Relaxed structures: MgCNi3

In MgCNi3, every Mg atom was replaced by Zn, Ag or Cd. Each began in the structure of MgCNi3, and the atoms and the lattice relaxed within its symmetry.

MgCNi3 (Pm-3m), relaxed in revPBE (SIESTA):
{"group": "Pm-3m", "cell": {"a": 3.851}, "sites": [["C", "1b", 0.5, 0.5, 0.5], ["Mg", "1a", 0, 0, 0], ["Ni", "3c", 0, 0.5, 0.5]]}

ZnCNi3 (Pm-3m), relaxed in PBEsol (VASP):
{"group": "Pm-3m", "cell": {"a": 3.722}, "sites": [["C", "1b", 0.5, 0.5, 0.5], ["Ni", "3c", 0, 0.5, 0.5], ["Zn", "1a", 0, 0, 0]]}

ZnCNi3 (Pm-3m), relaxed in revPBE (SIESTA):
{"group": "Pm-3m", "cell": {"a": 3.797}, "sites": [["C", "1b", 0.5, 0.5, 0.5], ["Ni", "3c", 0, 0.5, 0.5], ["Zn", "1a", 0, 0, 0]]}

AgCNi3 (Pm-3m), spin-polarized, relaxed in PBE (GPAW):
{"group": "Pm-3m", "cell": {"a": 3.837}, "sites": [["Ag", "1a", 0, 0, 0], ["C", "1b", 0.5, 0.5, 0.5], ["Ni", "3c", 0, 0.5, 0.5]]}

AgCNi3 (Pm-3m), spin-polarized, relaxed in revPBE (SIESTA):
{"group": "Pm-3m", "cell": {"a": 3.872}, "sites": [["Ag", "1a", 0, 0, 0], ["C", "1b", 0.5, 0.5, 0.5], ["Ni", "3c", 0, 0.5, 0.5]]}

CdCNi3 (Pm-3m), relaxed in PBEsol (VASP):
{"group": "Pm-3m", "cell": {"a": 3.811}, "sites": [["C", "1b", 0.5, 0.5, 0.5], ["Cd", "1a", 0, 0, 0], ["Ni", "3c", 0, 0.5, 0.5]]}

CdCNi3 (Pm-3m), relaxed in revPBE (SIESTA):
{"group": "Pm-3m", "cell": {"a": 3.891}, "sites": [["C", "1b", 0.5, 0.5, 0.5], ["Cd", "1a", 0, 0, 0], ["Ni", "3c", 0, 0.5, 0.5]]}

AgCNi3 (Pm-3m), held on the lattice of MgCNi3, spin-polarized, relaxed in PBEsol (VASP):
{"group": "Pm-3m", "cell": {"a": 3.774}, "sites": [["Ag", "1a", 0, 0, 0], ["C", "1b", 0.5, 0.5, 0.5], ["Ni", "3c", 0, 0.5, 0.5]]}

AgCNi3 (Pm-3m), held on the lattice of MgCNi3, spin-polarized, relaxed in PBE (GPAW):
{"group": "Pm-3m", "cell": {"a": 3.82}, "sites": [["Ag", "1a", 0, 0, 0], ["C", "1b", 0.5, 0.5, 0.5], ["Ni", "3c", 0, 0.5, 0.5]]}

AgCNi3 (Pm-3m), held on the lattice of MgCNi3, spin-polarized, relaxed in revPBE (SIESTA):
{"group": "Pm-3m", "cell": {"a": 3.851}, "sites": [["Ag", "1a", 0, 0, 0], ["C", "1b", 0.5, 0.5, 0.5], ["Ni", "3c", 0, 0.5, 0.5]]}
